Computed properties of Rb5ClI4 (Immm)

The starting structure is a calculated one from the Alexandria database (agm006102273).

We optimised the atoms and lattice with plane-wave r2SCAN in VASP, keeping the symmetry. We then ran the hybrid HSE06 (VASP) on the result. For comparison we relaxed it with PBEsol (GPAW) and the machine-learned potential PET-OMat-S.

Computing times, on virtual CPUs of a shared AMD EPYC server
Method | k-points | One run
r2SCAN (VASP) | 5×5×5 | not given
r2SCAN (GPAW) | 5×5×5 | 42 min on 8 CPUs
PBEsol (GPAW) | 5×5×5 | 12 min on 4 CPUs
rMS-RPBEl (VASP) | 5×5×5 | not given
HSE06 (VASP) | 3×3×3 | not given
PET-OMat-S | n/a | under 1 s on 1 CPU
One run is the wall time to compute the 10-atom cell from scratch, at fixed geometry with those k-points, plus any analysis of its bands, orbitals and charges, which differs between methods.

Spin-orbit coupling is left out of the properties listed below, though the crystal holds I. The formation energy's elemental references include the I2 molecule.

The crystal is orthorhombic (Immm). Its primitive cell in fractional coordinates:
a, b, c = 5.094, 7.288, 13.602 Å; α, β, γ = 105.54°, 100.79°, 90°
Cl 0 0.5 0
Rb 0 0 0
Rb 0.7969 0.7969 0.5938
Rb 0.2031 0.2031 0.4062
Rb 0.5875 0.5875 0.175
Rb 0.4125 0.4125 0.825
I 0.4002 0.9002 0.8004
I 0.5998 0.0998 0.1996
I 0.1935 0.6935 0.387
I 0.8065 0.3065 0.613

Property | r2SCAN | HSE06 | PBEsol | PET-OMat-S
Band gap (eV) | 4.40 | 4.82 | 3.78 | n/a
Formation energy (eV/atom) | −1.906 | n/a | −1.715 | −1.696
Volume per atom (Å³) | 47.73 | n/a | 45.67 | 49.53
Bulk modulus (GPa) | n/a | n/a | 12 | 10
Harmonic-mean electron mass (m_e) | 0.365 | n/a | 0.341 | n/a
Harmonic-mean hole mass (m_e) | 1.47 | n/a | 1.24 | n/a
Shear modulus (GPa) | n/a | n/a | 6 | 5

In r2SCAN the gap is direct; the valence edge is mainly I p; the conduction edge is mainly I s and Rb s.

At 0 K, PBEsol finds no imaginary vibration at the zone centre, though PET-OMat-S finds a vibration that is very soft or unstable.